MgRuPdIn (F-43m)

MgRuPdIn was built from MgRhPdIn (F-43m) by replacing Rh by Ru.

The geometry is from r2SCAN (500 eV cutoff) under symmetry constraints. Values from the hybrid HSE06, PBEsol and the machine-learned potential MACE-MPA-0 follow a separate relaxation.

Computing times, on virtual CPUs of a shared AMD EPYC server
Method | k-points | One run
r2SCAN | 11×11×11 | 45 s on 1 CPU
PBEsol | 11×11×11 | 36 s on 1 CPU
r2SCAN (second run) | 11×11×11 | 21 s on 1 CPU
HSE06 | 9×9×9 | 39 s on 4 CPUs
MACE-MPA-0 | n/a | under 1 s on 1 CPU
One run is the wall time to compute the 4-atom cell from scratch, at fixed geometry with those k-points, plus any analysis of its bands, orbitals and charges, which differs between methods.

The Fermi velocity is from interpolated bands, which at times puts it 10 to 20% too low. HSE06 tends to make a metal's bands too wide and its moments too large, so a GGA is often nearer to measurement. The density of states is a broadened average over interpolated bands, and can be 20% or more from the value at the Fermi level itself.

{"space_group": "F-43m (No. 216)", "abc_angstrom": [6.345, 6.345, 6.345], "angles": [90, 90, 90], "sites": [["Mg", "4a", 0, 0, 0], ["Ru", "4c", 0.25, 0.25, 0.25], ["Pd", "4d", 0.25, 0.25, 0.75], ["In", "4b", 0, 0, 0.5]]}

At 0 K, r2SCAN finds no imaginary vibration at the zone centre.

Property | r2SCAN | HSE06 | PBEsol | MACE-MPA-0
Formation energy (eV/atom) | −0.350 | −0.454 | −0.297 | −0.309
Volume per atom (Å³) | 15.97 | 15.90 | 15.76 | 16.42
Bulk modulus (GPa) | n/a | 143 | 146 | 131
Density of states at E_F (states/eV per atom) | 0.40 | 0.31 | 0.42 | n/a
Shear modulus (GPa) | n/a | 76 | 70 | 58
Debye temperature from elasticity (K) | n/a | 382 | 368 | 337
Highest phonon at Γ (cm⁻¹) | 276 | 278 | 279 | 248
Mean Fermi velocity (10⁵ m/s) | 6.0 | 7.6 | 5.5 | n/a

It has no band gap in r2SCAN, and the states at the Fermi level are mainly Ru d. It has none in HSE06 either.